Relaxed structures: Ge2SiN4

Biaxial strain was applied to Ge2SiN4 in the (001) plane. Positive strain is tensile. Indices refer to the conventional cell of the ordered crystal (Cc). On the cubic axes of the simpler crystal in which Si and Ge aren't told apart, (001) is of the type {110}. The atoms and the rest of the lattice relaxed, so that the only stress is the imposed one.

Ge2SiN4 (Cc), -0.5% biaxial strain in the (001) plane, relaxed in PBEsol (GPAW):
{"group": "Cc", "cell": {"a": 6.721, "b": 9.44, "c": 5.813, "beta": 125.21}, "sites": [["Ge", "4a", 0.2468, 0.1246, 0.2443], ["Ge", "4a", 0.4417, 0.1886, 0.8823], ["N", "4a", 0.0096, 0.4975, 0.9513], ["N", "4a", 0.2274, 0.2214, 0.504], ["N", "4a", 0.3047, 0.2596, 0.0581], ["N", "4a", 0.459, 0.4757, 0.487], ["Si", "4a", 0.3106, 0.4406, 0.123]]}

Ge2SiN4 (Cc), -1% biaxial strain in the (001) plane, relaxed in PBEsol (GPAW):
{"group": "Cc", "cell": {"a": 6.687, "b": 9.392, "c": 5.816, "beta": 125.0}, "sites": [["Ge", "4a", 0.2472, 0.1245, 0.2443], ["Ge", "4a", 0.4409, 0.189, 0.8809], ["N", "4a", 0.0096, 0.4977, 0.9532], ["N", "4a", 0.2282, 0.2218, 0.5039], ["N", "4a", 0.3036, 0.2597, 0.057], ["N", "4a", 0.4596, 0.4759, 0.4868], ["Si", "4a", 0.3109, 0.4409, 0.1238]]}

Ge2SiN4 (Cc), -1.5% biaxial strain in the (001) plane, relaxed in PBEsol (GPAW):
{"group": "Cc", "cell": {"a": 6.654, "b": 9.345, "c": 5.819, "beta": 124.78}, "sites": [["Ge", "4a", 0.0601, 0.1894, 0.1205], ["Ge", "4a", 0.2523, 0.1243, 0.7557], ["N", "4a", 0.0397, 0.4762, 0.5133], ["N", "4a", 0.1976, 0.2598, 0.9441], ["N", "4a", 0.271, 0.2221, 0.4963], ["N", "4a", 0.4905, 0.498, 0.0447], ["Si", "4a", 0.1888, 0.4412, 0.8754]]}

Ge2SiN4 (Cc), -1.5% biaxial strain in the (001) plane, other dimensions held, relaxed in PBEsol (GPAW):
{"group": "Cc", "cell": {"a": 6.654, "b": 9.345, "c": 5.781, "beta": 125.02}, "sites": [["Ge", "4a", 0.0589, 0.189, 0.1186], ["Ge", "4a", 0.253, 0.1244, 0.7559], ["N", "4a", 0.039, 0.4774, 0.5132], ["N", "4a", 0.1995, 0.2598, 0.9461], ["N", "4a", 0.2699, 0.2235, 0.4959], ["N", "4a", 0.4906, 0.4977, 0.0438], ["Si", "4a", 0.1892, 0.4409, 0.8764]]}
